Triclinic Cs2Sb2OTe3 from first principles

Cs2Sb2OTe3 was built from Rb2Sb2STe3 (P1) by replacing Rb by Cs, then replacing S by O.

We optimised the atoms and lattice with plane-wave r2SCAN in our DFT code. We then ran the hybrid HSE06 (VASP) on the result. For comparison we relaxed it with PBEsol (our DFT code).

Computing times, on virtual CPUs of a shared AMD EPYC server
Method | k-points | One run
r2SCAN (our DFT code) | 4×4×3 | 2.1 min on 1 CPU
PBEsol (our DFT code) | 4×4×3 | 81 s on 1 CPU
MS0 (VASP) | 4×4×3 | not given
HSE06 (VASP) | 3×3×3 | not given
One run is the wall time to compute the 8-atom cell from scratch, at fixed geometry with those k-points, plus any analysis of its bands, orbitals and charges, which differs between methods. Semilocal runs correct the energies, forces and stresses of HSE06 (VASP) for a coarse k-mesh, and a single run's time leaves them out.

An atom moved by 0.9 Å as the cell relaxed, so its bonds may not be those that it was built with. The cell's proportions changed by 52% as it relaxed. Spin-orbit coupling is left out of the properties listed below, though the crystal holds Sb and Te. The HSE06 k-mesh is coarse, which can put its gap about 0.05 eV off.

Triclinic, P1 (No. 1), with a = 6.926 Å, b = 7.533 Å, c = 7.683 Å, α = 65.2°, β = 86.7°, γ = 66.3°
O (0.086, 0.810, 0.469)
Cs (0.051, 0.981, 0.033), (0.666, 0.235, 0.414)
Sb (0.013, 0.562, 0.612), (0.345, 0.803, 0.616)
Te (0.584, 0.808, 0.311), (0.433, 0.376, 0.860), (0.782, 0.676, 0.882)

Sb has 1 O at 1.99 to 2.14 and 2 Te at 2.76 to 3.03 Å.

Band gap (eV): r2SCAN gives 1.53, HSE06 gives 1.91, PBEsol gives 1.20
Formation energy (eV/atom): r2SCAN gives −0.843, PBEsol gives −0.711
Volume per atom (Å³): r2SCAN gives 41.29, PBEsol gives 38.11
Mean static permittivity: PBEsol gives 17.3
Bulk modulus (GPa): PBEsol gives 12
Harmonic-mean electron mass (m_e): r2SCAN gives 1.227

In r2SCAN the gap is indirect; the valence edge is mainly Te p; the conduction edge is mainly Sb p and Te p.

At 0 K, r2SCAN finds a vibration that is very soft or unstable, though PBEsol finds no imaginary vibration at the zone centre.